Relaxed structures: V5Ni

Shear strain was applied to V5Ni between [1-100] and [0001]. The strain is the decrease of the right angle between them, in hundredths of a radian. Only the atoms relaxed in the strained cells.

V5Ni (P63/mmc), relaxed in r2SCAN (VASP):
{"group": "P6_3/mmc", "cell": {"a": 4.771, "c": 7.961}, "sites": [["Ni", "2a", 0, 0, 0], ["V", "4f", "1/3", "2/3", 0.0553], ["V", "6h", 0.1713, 0.3426, 0.75]]}

V5Ni (P63/mmc), +1.8% shear strain between [1-100] and [0001], relaxed in r2SCAN (VASP):
{"group": "C2/m", "cell": {"a": 8.265, "b": 4.771, "c": 7.961, "beta": 91.03}, "sites": [["Ni", "2a", 0, 0, 0], ["Ni", "2c", 0, 0, 0.5], ["V", "4i", 0.1665, 0.5, 0.0553], ["V", "4i", 0.1668, 0.5, 0.4447], ["V", "4i", 0.1713, 0, 0.2509], ["V", "8j", 0.0857, 0.257, 0.7504]]}

V5Ni (P63/mmc), +1.8% shear strain between [1-100] and [0001], relaxed in PBEsol (VASP):
{"group": "C2/m", "cell": {"a": 8.195, "b": 4.731, "c": 7.933, "beta": 91.03}, "sites": [["Ni", "2a", 0, 0, 0], ["Ni", "2c", 0, 0, 0.5], ["V", "4i", 0.1665, 0.5, 0.0553], ["V", "4i", 0.1668, 0.5, 0.4447], ["V", "4i", 0.1713, 0, 0.251], ["V", "8j", 0.0857, 0.257, 0.7505]]}

V5Ni (P63/mmc), +3.6% shear strain between [1-100] and [0001], relaxed in r2SCAN (VASP):
{"group": "C2/m", "cell": {"a": 8.266, "b": 4.771, "c": 7.962, "beta": 92.06}, "sites": [["Ni", "2a", 0, 0, 0], ["Ni", "2c", 0, 0, 0.5], ["V", "4i", 0.1663, 0.5, 0.0553], ["V", "4i", 0.167, 0.5, 0.4447], ["V", "4i", 0.1713, 0, 0.2517], ["V", "8j", 0.0857, 0.2569, 0.7509]]}

V5Ni (P63/mmc), +3.6% shear strain between [1-100] and [0001], relaxed in PBEsol (VASP):
{"group": "C2/m", "cell": {"a": 8.196, "b": 4.731, "c": 7.934, "beta": 92.06}, "sites": [["Ni", "2a", 0, 0, 0], ["Ni", "2c", 0, 0, 0.5], ["V", "4i", 0.1664, 0.5, 0.0553], ["V", "4i", 0.1669, 0.5, 0.4447], ["V", "4i", 0.1713, 0, 0.252], ["V", "8j", 0.0858, 0.257, 0.751]]}

V5Ni (P63/mmc), +5.4% shear strain between [1-100] and [0001], relaxed in r2SCAN (VASP):
{"group": "C2/m", "cell": {"a": 8.267, "b": 4.771, "c": 7.964, "beta": 93.09}, "sites": [["Ni", "2a", 0, 0, 0], ["Ni", "2c", 0, 0, 0.5], ["V", "4i", 0.1662, 0.5, 0.0553], ["V", "4i", 0.1672, 0.5, 0.4447], ["V", "4i", 0.1712, 0, 0.2526], ["V", "8j", 0.0859, 0.2569, 0.7513]]}

V5Ni (P63/mmc), +5.4% shear strain between [1-100] and [0001], relaxed in PBEsol (VASP):
{"group": "C2/m", "cell": {"a": 8.198, "b": 4.731, "c": 7.935, "beta": 93.09}, "sites": [["Ni", "2a", 0, 0, 0], ["Ni", "2c", 0, 0, 0.5], ["V", "4i", 0.1662, 0.5, 0.0553], ["V", "4i", 0.1671, 0.5, 0.4448], ["V", "4i", 0.1713, 0, 0.253], ["V", "8j", 0.0859, 0.2569, 0.7515]]}
